Relaxed structures: Ru2AlSi

Films of Ru2AlSi with (110) faces were cut to different thicknesses. Each has the bulk's composition, and bare surfaces. Indices refer to the conventional cell of the ordered crystal (P4/mmm). The in-plane lattice was held at the bulk's, and all atoms relaxed.

The (110) surface of Ru2AlSi (P4/mmm), 4.1 Å film, relaxed in r2SCAN:
8
Lattice="5.9077 0 0 0 4.1491 0 0 0 15.0707" pbc="T T F"
Ru 1.548 2.075 6.486
Ru 4.36 2.075 6.486
Al 0 0 6.564
Si 2.954 0 6.607
Al 0 2.075 8.507
Si 2.954 2.075 8.464
Ru 1.548 0 8.585
Ru 4.36 0 8.585

The (110) surface of Ru2AlSi (P4/mmm), 4.1 Å film, relaxed in PBEsol:
8
Lattice="5.8995 0 0 0 4.1426 0 0 0 15.0707" pbc="T T F"
Al 0 0 6.523
Ru 1.551 2.071 6.5
Ru 4.348 2.071 6.5
Si 2.95 0 6.569
Al 0 2.071 8.548
Si 2.95 2.071 8.501
Ru 1.551 0 8.571
Ru 4.348 0 8.571

The (110) surface of Ru2AlSi (P4/mmm), 6.2 Å film, relaxed in r2SCAN:
12
Lattice="5.9077 0 0 0 4.1491 0 0 0 17.1414" pbc="T T F"
Al 0 0 6.487
Si 2.954 0 6.525
Ru 1.554 2.075 6.545
Ru 4.353 2.075 6.545
Ru 1.542 0 8.571
Ru 4.366 0 8.571
Al 0 2.075 8.571
Si 2.954 2.075 8.571
Si 2.954 0 10.616
Ru 1.554 2.075 10.596
Ru 4.353 2.075 10.596
Al 0 0 10.654

The (110) surface of Ru2AlSi (P4/mmm), 6.2 Å film, relaxed in PBEsol:
12
Lattice="5.8995 0 0 0 4.1426 0 0 0 17.1414" pbc="T T F"
Al 0 0 6.464
Si 2.95 0 6.513
Ru 1.554 2.071 6.554
Ru 4.346 2.071 6.554
Ru 1.542 0 8.571
Ru 4.358 0 8.571
Al 0 2.071 8.571
Si 2.95 2.071 8.571
Si 2.95 0 10.628
Ru 1.554 2.071 10.587
Ru 4.346 2.071 10.587
Al 0 0 10.678

The (110) surface of Ru2AlSi (P4/mmm), 8.3 Å film, relaxed in r2SCAN:
16
Lattice="5.9077 0 0 0 4.1491 0 0 0 19.2121" pbc="T T F"
Al 0 0 6.51
Ru 1.549 2.075 6.512
Ru 4.358 2.075 6.512
Si 2.954 0 6.551
Al 0 2.075 8.511
Si 2.954 2.075 8.516
Ru 1.547 0 8.617
Ru 4.36 0 8.617
Ru 1.547 2.075 10.596
Ru 4.36 2.075 10.596
Al 0 0 10.701
Si 2.954 0 10.696
Ru 1.549 0 12.7
Ru 4.358 0 12.7
Al 0 2.075 12.702
Si 2.954 2.075 12.662

The (110) surface of Ru2AlSi (P4/mmm), 8.3 Å film, relaxed in PBEsol:
16
Lattice="5.8995 0 0 0 4.1426 0 0 0 19.2121" pbc="T T F"
Al 0 0 6.483
Si 2.95 0 6.531
Ru 1.552 2.071 6.532
Ru 4.348 2.071 6.532
Al 0 2.071 8.525
Si 2.95 2.071 8.535
Ru 1.545 0 8.615
Ru 4.354 0 8.615
Ru 1.545 2.071 10.597
Ru 4.354 2.071 10.597
Al 0 0 10.687
Si 2.95 0 10.677
Ru 1.552 0 12.68
Ru 4.348 0 12.68
Al 0 2.071 12.729
Si 2.95 2.071 12.681
